Relaxed structures: MgBr2

Biaxial strain was applied to MgBr2 in the (0001) plane. Positive strain is tensile. The atoms and the rest of the lattice relaxed, so that the only stress is the imposed one.

MgBr2 (P-3m1), -1% biaxial strain in the (0001) plane, relaxed in PBE+D3(BJ) (VASP):
{"group": "P-3m1", "cell": {"a": 3.776, "c": 6.3}, "sites": [["Br", "2d", "1/3", "2/3", 0.2419], ["Mg", "1a", 0, 0, 0]]}

MgBr2 (P-3m1), -0.5% biaxial strain in the (0001) plane, relaxed in PBE+D3(BJ) (VASP):
{"group": "P-3m1", "cell": {"a": 3.795, "c": 6.282}, "sites": [["Br", "2d", "1/3", "2/3", 0.2415], ["Mg", "1a", 0, 0, 0]]}

MgBr2 (P-3m1), +0.5% biaxial strain in the (0001) plane, relaxed in PBE+D3(BJ) (VASP):
{"group": "P-3m1", "cell": {"a": 3.833, "c": 6.246}, "sites": [["Br", "2d", "1/3", "2/3", 0.2407], ["Mg", "1a", 0, 0, 0]]}

MgBr2 (P-3m1), +1% biaxial strain in the (0001) plane, relaxed in PBE+D3(BJ) (VASP):
{"group": "P-3m1", "cell": {"a": 3.852, "c": 6.227}, "sites": [["Br", "2d", "1/3", "2/3", 0.2403], ["Mg", "1a", 0, 0, 0]]}

MgBr2 (P-3m1), +1% biaxial strain in the (0001) plane, other dimensions held, relaxed in PBE+D3(BJ) (VASP):
{"group": "P-3m1", "cell": {"a": 3.852, "c": 6.263}, "sites": [["Br", "2d", "1/3", "2/3", 0.2392], ["Mg", "1a", 0, 0, 0]]}
